Computed properties of TaNbAs2O10 (Pmc21)

TaNbAs2O10 was derived from TaAsO5 (Pnma) by replacing 50% of the Ta by Nb in an ordered pattern.

Structure relaxed by PBE in the program VASP. Also run on that structure: the hybrid HSE06@PBE (GPAW). Relaxed separately: the machine-learned potential SevenNet-0+D3(BJ).

Computing times, on virtual CPUs of a shared server
Method | k-points | One run
PBE (VASP) | 4×3×2 | not given
r2SCAN (VASP) | 4×3×2 | not given
HSE06@PBE (GPAW) | 2×2×1 | 3.3 min on 8 CPUs
SevenNet-0+D3(BJ) | n/a | under 1 s on 1 CPU
One run is the wall time to compute the 28-atom cell from scratch, at fixed geometry with those k-points, plus any analysis of its bands, orbitals and charges, which differs between methods.

{"space_group": "Pmc21 (No. 26)", "abc_angstrom": [5.568, 6.947, 11.794], "angles": [90, 90, 90], "sites": [["O", "2a", 0, 0.2344, 0.7037], ["O", "2b", 0.5, 0.2688, 0.296], ["O", "4c", 0.2466, 0.0971, 0.1231], ["O", "4c", 0.2521, 0.5968, 0.3777], ["O", "2a", 0, 0.0607, 0.9138], ["O", "2b", 0.5, 0.4387, 0.0857], ["O", "4c", 0.2495, 0.2494, 0.5002], ["As", "2a", 0, 0.7229, 0.3461], ["As", "2b", 0.5, 0.2211, 0.1537], ["Nb", "2a", 0, 0.0921, 0.5583], ["Ta", "2b", 0.5, 0.412, 0.4407]]}

Property | PBE | HSE06@PBE | SevenNet-0+D3(BJ)
Band gap (eV) | 2.74 | 4.65 | n/a
Formation energy (eV/atom) | −1.997 | n/a | −1.960
Volume per atom (Å³) | 16.29 | n/a | 16.18
Harmonic-mean electron mass (m_e) | 0.872 | n/a | n/a

In PBE the gap is direct; the valence edge is mainly O p; the conduction edge is mainly Nb d and Ta d.

At 0 K, SevenNet-0+D3(BJ) finds it unstable, with imaginary vibration at the zone centre (down to 67i cm⁻¹).